Relaxed structures: Hf2IrAgSn2

A uniaxial stress strained Hf2IrAgSn2 along [1-100]. Positive strain is tensile. Indices refer to the conventional cell of the ordered crystal (R3m). On the cubic axes of the simpler crystal in which Ag and Ir aren't told apart, [1-100] is of the type <211>. The atoms and the rest of the lattice relaxed, so that the only stress is the imposed one.

Hf2IrAgSn2 (R3m), -1.6% uniaxial strain along [1-100], relaxed in LDA (VASP):
{"group": "Cm", "cell": {"a": 7.59, "b": 4.478, "c": 7.698, "beta": 108.96}, "sites": [["Ag", "2a", 0.1246, 0, 0.373], ["Hf", "2a", 0.2442, 0.5, 0.2373], ["Hf", "2a", 0.2526, 0, 0.7596], ["Ir", "2a", 0.1261, 0.5, 0.8806], ["Sn", "2a", 0.004, 0.5, 0.5067], ["Sn", "2a", 0.4985, 0.5, 0.9928]]}

Hf2IrAgSn2 (R3m), -0.8% uniaxial strain along [1-100], relaxed in LDA (VASP):
{"group": "Cm", "cell": {"a": 7.651, "b": 4.466, "c": 7.694, "beta": 109.25}, "sites": [["Ag", "2a", 0.1244, 0, 0.3729], ["Hf", "2a", 0.2452, 0.5, 0.2377], ["Hf", "2a", 0.2531, 0, 0.7602], ["Ir", "2a", 0.1265, 0.5, 0.8807], ["Sn", "2a", 0.0029, 0.5, 0.5062], ["Sn", "2a", 0.4978, 0.5, 0.9921]]}

Hf2IrAgSn2 (R3m), +0.8% uniaxial strain along [1-100], relaxed in LDA (VASP):
{"group": "Cm", "cell": {"a": 7.775, "b": 4.442, "c": 7.689, "beta": 109.81}, "sites": [["Ag", "2a", 0.1242, 0, 0.3728], ["Hf", "2a", 0.2469, 0.5, 0.2385], ["Hf", "2a", 0.254, 0, 0.7613], ["Ir", "2a", 0.1274, 0.5, 0.881], ["Sn", "2a", 0.001, 0.5, 0.5054], ["Sn", "2a", 0.4966, 0.5, 0.9909]]}

Hf2IrAgSn2 (R3m), +1.6% uniaxial strain along [1-100], relaxed in LDA (VASP):
{"group": "Cm", "cell": {"a": 7.836, "b": 4.43, "c": 7.688, "beta": 110.09}, "sites": [["Ag", "2a", 0.124, 0, 0.3728], ["Hf", "2a", 0.2477, 0.5, 0.2389], ["Hf", "2a", 0.2543, 0, 0.7617], ["Ir", "2a", 0.1278, 0.5, 0.8812], ["Sn", "2a", 0.0001, 0.5, 0.5051], ["Sn", "2a", 0.4961, 0.5, 0.9904]]}

Hf2IrAgSn2 (R3m), +1.6% uniaxial strain along [1-100], other dimensions held, relaxed in LDA (VASP):
{"group": "Cm", "cell": {"a": 7.836, "b": 4.453, "c": 7.703, "beta": 109.82}, "sites": [["Ag", "2a", 0.376, 0.5, 0.6273], ["Hf", "2a", 0.2456, 0.5, 0.238], ["Hf", "2a", 0.2528, 0, 0.7617], ["Ir", "2a", 0.3722, 0, 0.1187], ["Sn", "2a", 0.0039, 0, 0.0097], ["Sn", "2a", 0.4996, 0, 0.4947]]}
